Relaxed structures: Ir2InO6

One point defect at a time was put into Ir2InO6: In interstitial; He interstitial. The perfect cell has 27 atoms. Its lattice was held, and the atoms relaxed.

A neutral In interstitial in Ir2InO6 (P-31m), 27-atom cell, spin-polarized, relaxed in r2SCAN:
{"group": "R3", "cell": {"a": 8.927, "c": 13.667}, "sites": [["In", "3a", 0, 0, 0.3677], ["In", "9b", 0.0298, 0.6692, 0.6603], ["Ir", "3a", 0, 0, 0.1619], ["Ir", "3a", 0, 0, 0.6566], ["Ir", "3a", 0, 0, 0.8344], ["Ir", "9b", 0.013, 0.3427, 0.1676], ["O", "9b", 0.0765, 0.2072, 0.9118], ["O", "9b", 0.1041, 0.8932, 0.577], ["O", "9b", 0.1066, 0.2155, 0.2478], ["O", "9b", 0.2039, 0.4471, 0.7587], ["O", "9b", 0.2059, 0.782, 0.0871], ["O", "9b", 0.2167, 0.7708, 0.4162]]}

A neutral In interstitial in Ir2InO6 (P-31m), 27-atom cell, spin-polarized, relaxed in PBEsol (doubtful):
{"group": "R3", "cell": {"a": 8.838, "c": 13.854}, "sites": [["In", "3a", 0, 0, 0.364], ["In", "9b", 0.0318, 0.6692, 0.6615], ["Ir", "3a", 0, 0, 0.1618], ["Ir", "3a", 0, 0, 0.6558], ["Ir", "3a", 0, 0, 0.835], ["Ir", "9b", 0.0141, 0.3436, 0.1677], ["O", "9b", 0.0764, 0.2093, 0.9108], ["O", "9b", 0.106, 0.212, 0.5769], ["O", "9b", 0.108, 0.891, 0.2476], ["O", "9b", 0.2009, 0.4484, 0.7571], ["O", "9b", 0.2049, 0.7788, 0.0895], ["O", "9b", 0.2169, 0.7708, 0.4166]]}

A neutral He interstitial in Ir2InO6 (P-31m), 27-atom cell, spin-polarized, relaxed in r2SCAN:
{"group": "R-3m", "cell": {"a": 8.927, "c": 13.667}, "sites": [["He", "3b", 0, 0, 0.5], ["In", "3a", 0, 0, 0], ["In", "6c", 0, 0, 0.3291], ["Ir", "18g", 0, 0.3328, 0.5], ["O", "18h", 0.0924, 0.5462, 0.2473], ["O", "18h", 0.0966, 0.5483, 0.9115], ["O", "18h", 0.0983, 0.5491, 0.5769]]}

A neutral He interstitial in Ir2InO6 (P-31m), 27-atom cell, spin-polarized, relaxed in PBEsol (doubtful):
{"group": "R-3m", "cell": {"a": 8.838, "c": 13.854}, "sites": [["He", "3b", 0, 0, 0.5], ["In", "3a", 0, 0, 0], ["In", "6c", 0, 0, 0.3295], ["Ir", "18g", 0, 0.3337, 0.5], ["O", "18h", 0.0932, 0.5466, 0.246], ["O", "18h", 0.0964, 0.5482, 0.9118], ["O", "18h", 0.0981, 0.5491, 0.578]]}
